CaCrH6 (R-3)

CaCrH6 was built from CaCrF6 (R-3) by replacing F by H.

Structure relaxed by r2SCAN in our DFT code. Relaxed separately: PBEsol (our DFT code) and r2SCAN+rVV10 (our DFT code).

Computing times, on virtual CPUs of a shared AMD EPYC server
Method | k-points | One run
r2SCAN (our DFT code) | 9×9×9 | 51 s on 1 CPU
PBEsol (our DFT code) | 9×9×9 | 28 s on 1 CPU
r2SCAN+SOC (VASP) | 9×9×9 | not given
r2SCAN+rVV10 (our DFT code) | 9×9×9 | 25 s on 1 CPU
HSE06 (our DFT code) | 7×7×7 | 61 s on 2 CPUs
PBEsol+DMFT (w2dynamics) | 8×8×8 | not given
One run is the wall time to compute the 8-atom cell from scratch, at fixed geometry with those k-points, plus any analysis of its bands, orbitals and charges, which differs between methods. DMFT's k-points and times are for primitive cells, which can have fewer atoms, and one run covers its bands and all the iterations of its loop.

The cell's proportions changed by 63% as it relaxed. A machine-learned potential finds that this structure, once disturbed, distorts and gains at least 274 meV per atom. r2SCAN tends to overstate a metal's moments. The density of states is a broadened average over interpolated bands, and can be 20% or more from the value at the Fermi level itself. Bulk CaCrH6 was computed with parallel spins. At its relaxed geometry under PBEsol, the lower of two antiparallel starts ends about 50 meV per magnetic atom higher, and no other order was tried.

The crystal is trigonal (R-3). Its primitive cell in POSCAR format:
CaCrH6
1.0
2.6199 1.5126 2.8558
-2.6199 1.5126 2.8558
0 -3.0252 2.8558
H Ca Cr
6 1 1
Direct
0.9019 0.2991 0.4796
0.0981 0.7009 0.5204
0.2991 0.4796 0.9019
0.7009 0.5204 0.0981
0.4796 0.9019 0.2991
0.5204 0.0981 0.7009
0 0 0
0.5 0.5 0.5

Property | Method and value
Formation energy (eV/atom) | r2SCAN gives 0.004, PBEsol gives 0.011, r2SCAN+rVV10 gives −0.013
Spin moment per atom (μB) | r2SCAN gives 0.32, PBEsol gives 0.30, r2SCAN+rVV10 gives 0.32
Volume per atom (Å³) | r2SCAN gives 8.49, PBEsol gives 7.74, r2SCAN+rVV10 gives 8.32
Density of states at E_F (states/eV per atom) | r2SCAN gives 0.13, PBEsol gives 0.13, r2SCAN+rVV10 gives 0.13

It has no band gap in r2SCAN, and the states at the Fermi level are mainly H s and Cr d. It has none in HSE06 either. Local-orbital LDA in the program SIESTA disagrees on the formation energy, giving −0.178 eV/atom. Dynamical mean-field theory (PBEsol+DMFT in w2dynamics; U = 5.7 eV and J = 0.7 eV on Cr d) describes the paramagnet at 600 K. Such results depend on U and J. The paramagnet is a bad metal, in which d electrons of Cr scatter too strongly to form quasiparticles, so it has no mass enhancement. It has unscreened d moments of up to 3.1 μB.

At 0 K, r2SCAN finds it unstable against strain.